Relaxed structures: Ba2InSbSe5

The amount of Al in Ba2InSbSe5 was varied, by putting it in place of one In atom in cells of 54 and 36 atoms. In each cell the atoms and the lattice relaxed.

Ba2InSbSe5 (P21), relaxed in PBEsol:
{"group": "P2_1", "cell": {"a": 4.279, "b": 12.984, "c": 9.68, "beta": 102.75}, "sites": [["Ba", "2a", 0.1139, 0.5007, 0.2271], ["Ba", "2a", 0.1298, 0.1235, 0.259], ["In", "2a", 0.4377, 0.2604, 0.8781], ["Sb", "2a", 0.2173, 0.8353, 0.4343], ["Se", "2a", 0.0482, 0.8753, 0.0931], ["Se", "2a", 0.2833, 0.4781, 0.5666], ["Se", "2a", 0.3094, 0.1788, 0.6189], ["Se", "2a", 0.3551, 0.8144, 0.7118], ["Se", "2a", 0.4962, 0.5876, 0.9924]]}

Ba2InSbSe5 (P21), relaxed in HISS:
{"group": "P2_1", "cell": {"a": 4.282, "b": 13.255, "c": 9.808, "beta": 102.6}, "sites": [["Ba", "2a", 0.1125, 0.9988, 0.2249], ["Ba", "2a", 0.13, 0.3783, 0.2604], ["In", "2a", 0.4386, 0.2395, 0.878], ["Sb", "2a", 0.2193, 0.6635, 0.436], ["Se", "2a", 0.0439, 0.6302, 0.087], ["Se", "2a", 0.2819, 0.0253, 0.5634], ["Se", "2a", 0.3127, 0.3173, 0.6247], ["Se", "2a", 0.3519, 0.6862, 0.7034], ["Se", "2a", 0.4965, 0.9068, 0.9928]]}

Al substituting for In in Ba2InSbSe5 (P21), 16.7% Al, relaxed in PBEsol:
54
Lattice="6.3923 9.4333 0.0024 -6.392 9.4331 0.0023 0.0001 0.0032 12.9912" pbc="T T T"
Ba -2.124 11.572 0.01
Ba 2.125 11.572 0.01
Se 0 5.329 0.263
Se -2.14 14.79 0.277
Se 2.141 14.79 0.277
Se 0 18.005 1.645
Se -1.962 8.549 1.765
Se 1.963 8.549 1.765
Sb -2.13 5.353 2.114
Sb 2.13 5.354 2.115
Sb 0 14.801 2.152
Se -4.266 12.154 2.409
Se 0 12.185 2.413
Se 4.266 12.154 2.409
In -4.22 8.305 3.121
In 4.22 8.305 3.121
Al 0 8.215 3.207
Se 0 5.952 4.124
Se -2.128 15.277 4.162
Se 2.129 15.277 4.163
Ba 0 2.457 4.88
Ba -2.128 11.862 4.873
Ba 2.128 11.862 4.873
Se 0 9.451 5.219
Se -4.272 9.515 5.374
Se 4.273 9.515 5.374
Ba -2.132 7.297 6.479
Ba 2.132 7.297 6.479
Ba 0 16.717 6.481
Se -2.129 4.092 6.767
Se 2.127 4.092 6.767
Se -0.001 13.511 6.769
Se 0 0.864 8.132
Se -2.129 10.307 8.113
Se 2.129 10.307 8.113
Sb 0.002 4.089 8.623
Sb -2.128 13.526 8.632
Sb 2.132 13.526 8.632
Se -4.261 6.713 8.903
Se 0.001 6.712 8.896
Se 4.262 6.713 8.903
In -4.254 10.571 9.625
In 0 10.581 9.612
In 4.254 10.571 9.625
Se -2.14 3.589 10.664
Se 2.138 3.589 10.664
Se -0.001 13.033 10.665
Ba -2.123 6.994 11.377
Ba 2.124 6.994 11.377
Ba 0.001 16.429 11.384
Se -4.248 9.355 11.875
Se 0 9.366 11.855
Se 4.249 9.355 11.875
Ba 0 2.135 12.98

Al substituting for In in Ba2InSbSe5 (P21), 25% Al, relaxed in PBEsol:
36
Lattice="8.5104 -0.0019 -0.0002 -2.1297 9.4378 0.0027 -0.0003 0.0036 12.9798" pbc="T T T"
Ba 0.002 2.12 0.013
Ba 4.247 2.14 0.012
Se -0.016 5.324 0.257
Se 4.269 5.363 0.27
Se 6.529 8.542 1.763
Se 1.991 8.571 1.763
Sb 2.128 5.37 2.128
Sb 6.389 5.357 2.11
Se 6.381 2.72 2.41
Se 2.12 2.751 2.41
In 4.256 8.3 3.125
Al 0.007 8.228 3.189
Se 0.014 5.962 4.106
Se 4.238 5.841 4.16
Ba 0.003 2.432 4.867
Ba 4.248 2.431 4.875
Se 2.126 0.016 5.203
Se 6.385 0.079 5.373
Ba 2.127 7.296 6.472
Ba 6.384 7.299 6.474
Se 2.107 4.087 6.757
Se 6.404 4.096 6.752
Se -0.008 0.875 8.106
Se 4.247 0.867 8.1
Sb -0.008 4.099 8.598
Sb 4.252 4.094 8.641
Se 0.003 6.721 8.889
Se 4.255 6.712 8.902
In 6.373 1.137 9.609
In 2.124 1.152 9.601
Se 2.158 3.6 10.657
Se 6.355 3.586 10.652
Ba 2.121 6.999 11.379
Ba 6.388 7.006 11.367
Se 0 9.37 11.846
Se 4.249 9.361 11.866

Al substituting for In in Ba2InSbSe5 (P21), 25% Al, relaxed in HISS (doubtful: the cells may differ in a second way, such as a distortion that only some of them made, so their differences needn't come from the stated change):
36
Lattice="8.689 0.0188 0.0013 -2.1514 9.5595 0.0078 0.002 0.0112 13.1894" pbc="T T T"
Ba 4.348 2.203 0.015
Ba 0.012 2.057 0.137
Se -0.168 5.291 0.174
Se 4.561 5.465 0.257
Sb 6.561 5.36 1.926
Se 6.689 8.738 1.939
Se 2.074 8.826 1.884
Sb 2.189 5.487 2.335
Se 6.489 2.799 2.432
Se 2.213 2.923 2.532
Al 0.073 8.385 3.248
In 4.358 8.427 3.182
Se 4.141 5.964 4.137
Se 0.244 6.115 4.059
Ba -0.008 2.392 4.897
Ba 4.34 2.48 5.107
Se 0.027 9.553 5.281
Se 6.509 0.052 5.424
Ba 2.18 7.381 6.582
Ba 6.544 7.473 6.664
Se 1.971 4.137 6.824
Se 6.706 4.252 6.769
Se 4.338 0.773 8.325
Se -0.004 0.83 8.366
Sb -0.016 4.226 8.502
Sb 4.338 4.147 8.961
Se 0.044 6.778 9.005
Se 4.314 6.712 9.12
In 2.187 1.175 9.749
In 6.49 1.169 9.758
Se 2.401 3.632 10.742
Se 6.274 3.607 10.708
Ba 6.556 7.168 11.488
Ba 2.185 7.093 11.718
Se 0.034 9.54 11.997
Se 4.364 9.541 12.019
